Tetragonal YAu5Al2 from first principles

YAu5Al2 was built from YPd5Al2 (I4/mmm) by replacing Pd by Au.

r2SCAN: meta-GGA DFT (VASP), gave the structure
PBEsol: plane-wave DFT (VASP), relaxed for itself
PET-OMat-S: machine-learned potential, relaxed for itself
SG4: plane-wave DFT (VASP), relaxed for itself

Computing times, on virtual CPUs of a shared Intel Xeon server
Method | k-points | One run
r2SCAN (VASP) | 9×9×9 | not given
r2SCAN (GPAW) | 9×9×9 | 8.4 min on 8 CPUs
PBEsol (VASP) | 9×9×9 | not given
SG4 (VASP) | 9×9×9 | not given
HSE06 (VASP) | 8×8×8 | not given
PET-OMat-S | n/a | under 1 s on 1 CPU
One run is the wall time to compute the 8-atom cell from scratch, at fixed geometry with those k-points, plus any analysis of its bands, orbitals and charges, which differs between methods. HSE06 (VASP) takes its exact exchange from every second k-point along each axis.

A machine-learned potential finds that this structure, once disturbed, distorts and gains at least 34 meV per atom. SG4 is a GGA for solids, built on the semiclassical atom's expansion to fourth order. The density of states is a broadened average over interpolated bands, and can be 20% or more from the value at the Fermi level itself.

data_YAu5Al2
_symmetry_space_group_name_H-M 'I4/mmm'
_symmetry_Int_Tables_number 139
_cell_length_a 4.469
_cell_length_b 4.469
_cell_length_c 14.419
_cell_angle_alpha 90
_cell_angle_beta 90
_cell_angle_gamma 90
loop_
_atom_site_label
_atom_site_fract_x
_atom_site_fract_y
_atom_site_fract_z
Al1 0 0 0.2515
Y1 0 0 0
Au1 0 0 0.5
Au2 0 0.5 0.144

Method | Formation energy (eV/atom) | Volume per atom (Å³) | Density of states at E_F (states/eV per atom)
r2SCAN | −0.509 | 18.00 | 0.35
PBEsol | −0.516 | 17.59 | 0.40
PET-OMat-S | −0.509 | 18.39 | n/a
SG4 | n/a | 17.53 | 0.40

It has no band gap in r2SCAN. It has none in HSE06 either.

At 0 K, PET-OMat-S finds it unstable against strain.